Relaxed structures: BaBr2F8

One point defect at a time was put into BaBr2F8: F vacancy (site 1 of 4); Br vacancy. The perfect cell has 44 atoms. Its lattice was held, and the atoms relaxed.

A neutral F vacancy (site 1 of 4) in BaBr2F8 (I-4), 44-atom cell, spin-polarized, relaxed in r2SCAN:
43
Lattice="0 0 8.0054 -9.679 0 0 0 -9.679 0" pbc="T T T"
Ba -0.155 -0.09 0.085
F -2.177 -7.953 0.317
F -4.172 -1.547 0.291
F -7.604 -1.654 0.382
Br -2.636 -6.219 1.015
Br -7.052 -3.357 1.063
F -6.396 -5.011 1.748
F -3.236 -4.574 1.772
F -7.537 -9.211 2.132
F -0.094 -7.873 2.097
F -3.954 -7.039 2.144
F -2.142 -0.35 2.202
Ba -4.847 -9.622 2.281
F -9.622 -1.747 2.253
F -5.915 -2.497 2.358
Br -8.076 -7.478 2.807
Br -1.664 -2.111 2.911
F -8.714 -5.809 3.392
F -6.247 -7.269 3.462
F -1.062 -3.789 3.473
F -3.503 -2.305 3.536
Ba -4.907 -4.755 4.01
F -2.337 -6.216 4.437
F -3.81 -8.567 4.528
F -5.844 -0.785 4.596
F -7.323 -3.622 4.659
Br -2.127 -7.99 5.158
Br -7.518 -1.406 5.182
Ba -9.614 -4.721 5.706
F -2.609 -3.9 5.733
F -7.271 -6.134 5.778
F -0.395 -7.464 5.855
F -9.252 -1.96 5.87
F -1.801 -0.026 5.916
F -4.701 -6.311 6.278
F -5.046 -3.174 6.296
Br -6.207 -7.326 6.827
Br -3.372 -2.711 7.03
F -7.787 -8.313 7.339
F -1.595 -2.329 7.714
F -5.121 -8.491 7.857
F -1.327 -5.369 7.934
F -8.172 -4.285 7.857

A neutral F vacancy (site 1 of 4) in BaBr2F8 (I-4), 44-atom cell, spin-polarized, relaxed in PBEsol:
43
Lattice="0 0 8.006 -9.7488 0 0 0 -9.7488 0" pbc="T T T"
F -1.26 -5.387 0.03
Ba -0.171 -0.109 0.138
F -2.089 -8.003 0.244
F -4.179 -1.523 0.243
F -7.67 -1.622 0.429
Br -2.616 -6.304 0.994
Br -7.111 -3.33 1.094
F -6.443 -4.979 1.775
F -3.276 -4.705 1.797
F -3.992 -7.212 1.987
F -0.029 -7.949 2.105
Ba -4.872 -9.71 2.238
F -7.482 -9.179 2.152
F -2.198 -0.414 2.174
F -5.926 -2.477 2.349
F -9.703 -1.737 2.284
Br -8.098 -7.47 2.829
Br -1.681 -2.148 2.924
F -8.796 -5.825 3.417
F -6.287 -7.188 3.493
F -1.038 -3.797 3.539
F -3.508 -2.399 3.532
Ba -4.963 -4.781 4.027
F -2.652 -6.298 4.368
F -3.807 -8.792 4.497
F -5.88 -0.789 4.557
F -7.324 -3.673 4.72
Br -2.185 -8.012 5.098
Br -7.525 -1.435 5.197
F -0.525 -7.265 5.718
Ba -9.619 -4.683 5.754
F -2.556 -3.965 5.805
F -1.621 -9.672 5.863
F -7.454 -6.23 5.854
F -9.241 -1.966 5.93
F -4.881 -6.375 6.321
F -5.011 -3.233 6.294
Br -6.353 -7.459 6.814
Br -3.349 -2.733 7.038
F -7.933 -8.515 7.223
F -1.584 -2.31 7.725
F -5.253 -8.663 7.784
F -8.277 -4.26 7.929

A neutral Br vacancy in BaBr2F8 (I-4), 44-atom cell, spin-polarized, relaxed in r2SCAN:
43
Lattice="0 0 8.0054 -9.679 0 0 0 -9.679 0" pbc="T T T"
F -7.133 -1.212 0.072
Ba -9.569 -0.218 0.126
F -2.064 -8.13 0.27
F -1.026 -5.611 0.464
Br -2.625 -6.483 1.028
F -4.203 -7.327 1.623
F -6.391 -4.799 1.72
F -3.237 -4.869 1.778
F -2.167 -0.732 1.949
Ba -5.03 -0.541 1.896
F -7.502 -9.118 2.209
F -5.692 -3.012 2.195
F -0.142 -7.905 2.322
F -9.501 -1.744 2.508
Br -8.133 -7.454 3.034
Br -1.557 -2.219 3.036
F -3.404 -2.537 3.532
F -6.354 -7.153 3.705
F -8.751 -5.884 3.817
Ba -5.035 -4.793 3.947
F -2.822 -6.527 4.036
F -0.962 -3.712 4.015
F -3.559 -9.092 4.133
F -5.848 -0.994 4.43
F -7.402 -3.333 4.656
Br -2.227 -8.069 4.97
Br -7.581 -1.44 5.019
F -7.95 -9.363 5.517
F -9.35 -1.825 5.608
F -0.853 -7.032 5.81
F -1.598 -9.589 5.894
F -6.983 -5.488 6.196
F -2.644 -4.481 6.153
F -4.943 -3.192 6.188
F -4.677 -6.683 6.334
Ba -9.476 -4.535 6.327
Br -3.254 -2.821 6.899
Br -6.36 -7.133 7.014
F -1.437 -2.545 7.599
F -3.855 -1.175 7.614
F -5.697 -8.728 7.72
F -8.161 -7.481 7.676
F -8.434 -2.672 8.004

A neutral Br vacancy in BaBr2F8 (I-4), 44-atom cell, spin-polarized, relaxed in PBEsol:
43
Lattice="0 0 8.006 -9.7488 0 0 0 -9.7488 0" pbc="T T T"
F -8.555 -2.688 0.1
F -7.257 -1.213 0.059
Ba -9.676 -0.283 0.174
F -1.881 -8.181 0.277
F -1.036 -5.592 0.484
Br -2.592 -6.577 1.015
F -4.116 -7.56 1.561
F -3.352 -5.003 1.73
F -6.456 -4.742 1.725
Ba -5.1 -0.526 1.824
F -2.303 -0.797 1.959
F -5.672 -2.991 2.139
F -7.515 -9.213 2.278
F -0.113 -8.028 2.446
F -9.634 -1.643 2.546
Br -8.153 -7.514 3.022
Br -1.603 -2.218 3.077
F -6.354 -7.123 3.572
F -3.412 -2.648 3.581
F -8.754 -5.907 3.701
Ba -5.098 -4.791 3.876
F -2.964 -6.526 4.064
F -0.9 -3.653 4.089
F -3.536 -9.127 4.229
F -5.814 -1.129 4.329
F -7.423 -3.379 4.773
Br -2.233 -8.021 4.983
Br -7.548 -1.451 5.002
F -7.82 -9.396 5.315
F -0.873 -6.889 5.733
F -9.308 -1.736 5.688
F -1.466 -9.503 5.872
F -4.903 -6.7 6.248
F -2.63 -4.507 6.19
F -4.981 -3.341 6.218
F -7.292 -5.655 6.292
Ba -9.599 -4.444 6.386
Br -3.308 -2.874 6.901
Br -6.514 -7.261 7.014
F -1.479 -2.506 7.556
F -3.968 -1.231 7.593
F -5.719 -8.838 7.657
F -8.231 -7.755 7.776
